Relaxed structures: Hf2GeSi3

In Hf2GeSi3, a fraction x of the Hf atoms was replaced by Zr. Every composition used one cell of 12 atoms with 4 of these sites, and the atoms and the lattice relaxed.

HfZrGeSi3 (C2), relaxed in PBEsol (GPAW):
{"group": "C2", "cell": {"a": 5.072, "b": 8.646, "c": 5.146, "beta": 119.52}, "sites": [["Ge", "2b", 0, 0.9087, 0.5], ["Hf", "2b", 0, 0.2499, 0.5], ["Si", "2a", 0, 0.1558, 0], ["Si", "2a", 0, 0.8415, 0], ["Si", "2b", 0, 0.5929, 0.5], ["Zr", "2a", 0, 0.5011, 0]]}
